Relaxed structures: NbOBr2I

In NbOBr2I, every Nb atom was replaced by Sb or Ta. Each began in the structure of NbOBr2I, and the atoms and the lattice relaxed within its symmetry.

NbOBr2I (C2), relaxed in rev-vdW-DF2 (VASP):
{"group": "C2", "cell": {"a": 13.575, "b": 3.871, "c": 11.779, "beta": 117.12}, "sites": [["Br", "4c", 0.1053, 0.0528, 0.9524], ["Br", "4c", 0.182, 0.5486, 0.7266], ["I", "4c", 0.1005, 0.0465, 0.4063], ["Nb", "4c", 0.1159, 0.0165, 0.1888], ["O", "4c", 0.1063, 0.5414, 0.1775]]}

TaOBr2I (C2/m), relaxed in rev-vdW-DF2 (VASP):
{"group": "C2/m", "cell": {"a": 13.633, "b": 3.855, "c": 11.799, "beta": 116.94}, "sites": [["Br", "4i", 0.1055, 0.5, 0.9524], ["Br", "4i", 0.1841, 0, 0.7264], ["I", "4i", 0.0992, 0.5, 0.4041], ["O", "4i", 0.1042, 0, 0.174], ["Ta", "4i", 0.1151, 0.5, 0.1875]]}
